Relaxed structures: SrIn2P2

In SrIn2P2, every Sr atom was replaced by Mg or Ba. Each began in the structure of SrIn2P2, and the atoms and the lattice relaxed within its symmetry.

SrIn2P2 (P63/mmc), relaxed in r2SCAN (our DFT code):
{"group": "P6_3/mmc", "cell": {"a": 4.123, "c": 17.938}, "sites": [["In", "4f", "1/3", "2/3", 0.1722], ["P", "4f", "1/3", "2/3", 0.6089], ["Sr", "2a", 0, 0, 0]]}

SrIn2P2 (P63/mmc), relaxed in SCAN+rVV10 (VASP):
{"group": "P6_3/mmc", "cell": {"a": 4.106, "c": 17.772}, "sites": [["In", "4f", "1/3", "2/3", 0.1724], ["P", "4f", "1/3", "2/3", 0.6089], ["Sr", "2a", 0, 0, 0]]}

SrIn2P2 (P63/mmc), relaxed in LDA (SIESTA):
{"group": "P6_3/mmc", "cell": {"a": 4.074, "c": 17.549}, "sites": [["In", "4f", "1/3", "2/3", 0.1721], ["P", "4f", "1/3", "2/3", 0.6075], ["Sr", "2a", 0, 0, 0]]}

MgIn2P2 (P63/mmc), relaxed in SCAN+rVV10 (VASP):
{"group": "P6_3/mmc", "cell": {"a": 3.916, "c": 16.895}, "sites": [["In", "4f", "1/3", "2/3", 0.1678], ["Mg", "2a", 0, 0, 0], ["P", "4f", "1/3", "2/3", 0.5927]]}

BaIn2P2 (P63/mmc), relaxed in r2SCAN (our DFT code):
{"group": "P6_3/mmc", "cell": {"a": 4.197, "c": 18.434}, "sites": [["Ba", "2a", 0, 0, 0], ["In", "4f", "1/3", "2/3", 0.1742], ["P", "4f", "1/3", "2/3", 0.615]]}

BaIn2P2 (P63/mmc), relaxed in SCAN+rVV10 (VASP):
{"group": "P6_3/mmc", "cell": {"a": 4.176, "c": 18.295}, "sites": [["Ba", "2a", 0, 0, 0], ["In", "4f", "1/3", "2/3", 0.1744], ["P", "4f", "1/3", "2/3", 0.6154]]}

BaIn2P2 (P63/mmc), relaxed in LDA (SIESTA):
{"group": "P6_3/mmc", "cell": {"a": 4.149, "c": 17.995}, "sites": [["Ba", "2a", 0, 0, 0], ["In", "4f", "1/3", "2/3", 0.1739], ["P", "4f", "1/3", "2/3", 0.6137]]}
